Relaxed structures: Ru3Rh2Co5

The amount of Ga in Ru3Rh2Co5 was varied, by putting it in place of one Co atom (site 5 of 5) in cells of 30 and 10 atoms. In each cell the atoms and the lattice relaxed.

Ru3Rh2Co5 (P3m1), spin-polarized, relaxed in PBEsol (doubtful):
{"group": "P3m1", "cell": {"a": 2.614, "c": 20.341}, "sites": [["Co", "1b", "1/3", "2/3", 0.2588], ["Co", "1b", "1/3", "2/3", 0.8425], ["Co", "1c", "2/3", "1/3", 0.3522], ["Co", "1c", "2/3", "1/3", 0.5506], ["Co", "1c", "2/3", "1/3", 0.7485], ["Rh", "1b", "1/3", "2/3", 0.0471], ["Rh", "1c", "2/3", "1/3", 0.158], ["Ru", "1b", "1/3", "2/3", 0.4519], ["Ru", "1b", "1/3", "2/3", 0.6493], ["Ru", "1c", "2/3", "1/3", 0.9411]]}

Ru3Rh2Co5 (P3m1), spin-polarized, relaxed in HSE06 (doubtful):
{"group": "P3m1", "cell": {"a": 2.661, "c": 21.285}, "sites": [["Co", "1b", "1/3", "2/3", 0.2539], ["Co", "1b", "1/3", "2/3", 0.8491], ["Co", "1c", "2/3", "1/3", 0.3451], ["Co", "1c", "2/3", "1/3", 0.5476], ["Co", "1c", "2/3", "1/3", 0.7514], ["Rh", "1b", "1/3", "2/3", 0.0478], ["Rh", "1c", "2/3", "1/3", 0.1549], ["Ru", "1b", "1/3", "2/3", 0.4493], ["Ru", "1b", "1/3", "2/3", 0.6527], ["Ru", "1c", "2/3", "1/3", 0.9482]]}

Ga substituting for Co (site 5 of 5) in Ru3Rh2Co5 (P3m1), 6.67% Ga, spin-polarized, relaxed in PBEsol (doubtful):
{"group": "P31m", "cell": {"a": 4.533, "c": 20.453}, "sites": [["Co", "1a", 0, 0, 0.2592], ["Co", "2b", "1/3", "2/3", 0.2595], ["Co", "2b", "1/3", "2/3", 0.8429], ["Co", "3c", 0, 0.3323, 0.5494], ["Co", "3c", 0, 0.3332, 0.3522], ["Co", "3c", 0, 0.3412, 0.7457], ["Ga", "1a", 0, 0, 0.8398], ["Rh", "1a", 0, 0, 0.0484], ["Rh", "2b", "1/3", "2/3", 0.0493], ["Rh", "3c", 0, 0.3335, 0.1593], ["Ru", "1a", 0, 0, 0.4513], ["Ru", "1a", 0, 0, 0.648], ["Ru", "2b", "1/3", "2/3", 0.4514], ["Ru", "2b", "1/3", "2/3", 0.6471], ["Ru", "3c", 0, 0.3341, 0.9444]]}

Ga substituting for Co (site 5 of 5) in Ru3Rh2Co5 (P3m1), 20% Ga, spin-polarized, relaxed in PBEsol:
10
Lattice="2.6469 0 0 -1.3235 2.2923 0 0 0 20.307" pbc="T T T"
Rh 0 1.528 1.012
Rh 1.323 0.764 3.25
Co 0 1.528 5.277
Co 1.323 0.764 7.154
Ru 0 1.528 9.162
Co 1.323 0.764 11.152
Ru 0 1.528 13.143
Co 1.323 0.764 15.129
Ga 0 1.528 17.065
Ru 1.323 0.764 19.192
